Relaxed structures: CdB4Sn

In CdB4Sn, one Cd atom in 4 was replaced by Li or Al. All runs used one cell of 24 atoms, in which the atoms and the lattice relaxed.

CdB4Sn (Pmmm), relaxed in r2SCAN (VASP):
{"group": "Pmmm", "cell": {"a": 3.114, "b": 4.232, "c": 5.412}, "sites": [["B", "2r", 0, 0.5, 0.3322], ["B", "2t", 0.5, 0.5, 0.1652], ["Cd", "1a", 0, 0, 0], ["Sn", "1d", 0.5, 0, 0.5]]}

CdB4Sn (Pmmm), relaxed in PBEsol (VASP):
{"group": "Pmmm", "cell": {"a": 3.125, "b": 4.1, "c": 5.407}, "sites": [["B", "2r", 0, 0.5, 0.331], ["B", "2t", 0.5, 0.5, 0.1655], ["Cd", "1a", 0, 0, 0], ["Sn", "1d", 0.5, 0, 0.5]]}

Li substituting for Cd in CdB4Sn (Pmmm), 1 in 4, relaxed in r2SCAN (VASP):
{"group": "Fmmm", "cell": {"a": 8.332, "b": 10.718, "c": 12.43}, "sites": [["B", "16k", 0.25, 0.166, 0.25], ["B", "16o", 0.2386, 0.1659, 0], ["B", "32p", 0.2383, 0.0828, 0.1248], ["Cd", "4b", 0, 0, 0.5], ["Cd", "8i", 0, 0, 0.2521], ["Li", "4a", 0, 0, 0], ["Sn", "16m", 0, 0.2448, 0.1229]]}

Li substituting for Cd in CdB4Sn (Pmmm), 1 in 4, relaxed in PBEsol (VASP):
{"group": "Fmmm", "cell": {"a": 7.935, "b": 10.808, "c": 12.506}, "sites": [["B", "16k", 0.25, 0.1647, 0.25], ["B", "16o", 0.2434, 0.1637, 0], ["B", "32p", 0.2443, 0.0825, 0.1247], ["Cd", "4b", 0, 0, 0.5], ["Cd", "8i", 0, 0, 0.2505], ["Li", "4a", 0, 0, 0], ["Sn", "16m", 0, 0.2455, 0.1228]]}

Al substituting for Cd in CdB4Sn (Pmmm), 1 in 4, relaxed in r2SCAN (VASP):
{"group": "Fmmm", "cell": {"a": 8.329, "b": 10.744, "c": 12.407}, "sites": [["Al", "4a", 0, 0, 0], ["B", "16k", 0.25, 0.166, 0.25], ["B", "16o", 0.2317, 0.1661, 0], ["B", "32p", 0.2272, 0.0823, 0.1242], ["Cd", "4b", 0, 0, 0.5], ["Cd", "8i", 0, 0, 0.2554], ["Sn", "16m", 0, 0.248, 0.3759]]}

Al substituting for Cd in CdB4Sn (Pmmm), 1 in 4, relaxed in PBEsol (VASP):
{"group": "Fmmm", "cell": {"a": 8.11, "b": 10.75, "c": 12.437}, "sites": [["Al", "4a", 0, 0, 0], ["B", "16k", 0.25, 0.1655, 0.25], ["B", "16o", 0.2343, 0.1656, 0], ["B", "32p", 0.2316, 0.0823, 0.1242], ["Cd", "4b", 0, 0, 0.5], ["Cd", "8i", 0, 0, 0.253], ["Sn", "16m", 0, 0.2464, 0.3758]]}
